BaBe2FeO4 (P-62c)

The starting structure is that of SrBe3O4 (P-62c), with the Be on one of its sites replaced by Fe, and Sr replaced by Ba.

Method
VASP relaxed the atoms and the lattice in PBE+U, with PBE PAW potentials (Be, O, Fe_pv, Ba_sv_GW), a 520 eV cutoff, Gaussian smearing of 0.05 eV, U = 5.3 eV on Fe d and 5×5×3 k-points along the computed cell's own vectors. r2SCAN was run once at that geometry, with no U, from the same starting spins. The spins are collinear and spin–orbit coupling is left out, so no moment has an orbital part. An atom's moment is the part within a sphere round it, so the atoms' moments needn't add up to the cell's. In a test, such moments on V to Ni lay typically 0.2 to 0.4 μB from measured ordered moments. In a test, a search of spin orders like the one below ended with antiparallel spins for three in four known antiferromagnets, and with parallel ones for seven in eight ferromagnets.

Computing times, on virtual CPUs of a shared Intel Xeon server
Method | k-points | Work | Runs | Total CPU time
PBE+U (VASP) | 5×5×3 | 1 cell of 16 atoms, relaxed | 3 | 11 min
r2SCAN (VASP) | 5×5×3 | 1 cell of 16 atoms, fixed geometry | 1 | 13 min
A total includes any relaxation, mostly from another method's geometry, and further runs for band edges, spin states, other properties or references, whose cells and meshes can differ.

The PBE+U formation energy is against the pure elements, each relaxed by the same method but with no U on Fe. It includes the fitted corrections of Wang et al. (2021) that the Materials Project uses: −0.687 eV for each O and −2.256 eV for each Fe. In a test on known compounds, such values lay typically 0.05 eV per atom from measured enthalpies, and over 0.18 in one case of ten. It doesn't show whether the crystal is stable against other compounds.

Structure
The crystal is hexagonal (P-62c). Its 16-atom cell in extended XYZ format, in Å:
16
Lattice="4.9947 0 0 -2.4973 4.3255 0 0 0 9.2626" pbc="T T T"
Be 0 2.884 5.331
Be 0 2.884 8.563
Be 2.497 1.442 3.931
Be 2.497 1.442 0.7
O 3.074 0 4.631
O 0.96 1.663 0
O 2.497 1.442 2.316
O 0 2.884 6.947
O 3.074 0 0
O 0.96 1.663 4.631
O -1.537 2.662 4.631
O -1.537 2.662 0
Fe 0 0 0
Fe 0 0 4.631
Ba 2.497 1.442 6.947
Ba 0 2.884 2.316

Spin moments in μB, in the same order of atoms:
PBE+U: 0.01 0.01 0.01 0.01 0.06 0.06 0.00 0.00 0.06 0.06 0.06 0.06 3.70 3.70 0.00 0.00
r2SCAN: 0.01 0.01 0.01 0.01 0.10 0.10 0.00 0.00 0.10 0.10 0.10 0.10 3.56 3.56 0.00 0.00

Results
Net spin moment of the 16-atom cell: PBE+U gives 8.00 μB, r2SCAN gives 8.00 μB
Formation energy: PBE+U gives −2.653 eV/atom
Volume: PBE+U gives 12.51 Å³ per atom

In PBE+U the state given has parallel spins, and a gap at the computed k-points. Its spins started with sizes of 5 μB on Fe. The crystal was first relaxed from a start with parallel spins, and one other pattern of signs was then tried at that geometry. The first state is the one given. The other had antiparallel spins that cancel, and lay within 1 meV per atom of Fe of it, above or below. So small a difference leaves the true order open. The relaxation kept the symmetry of the atoms and their starting spins. Any distortions of under 0.02 Å were then averaged out.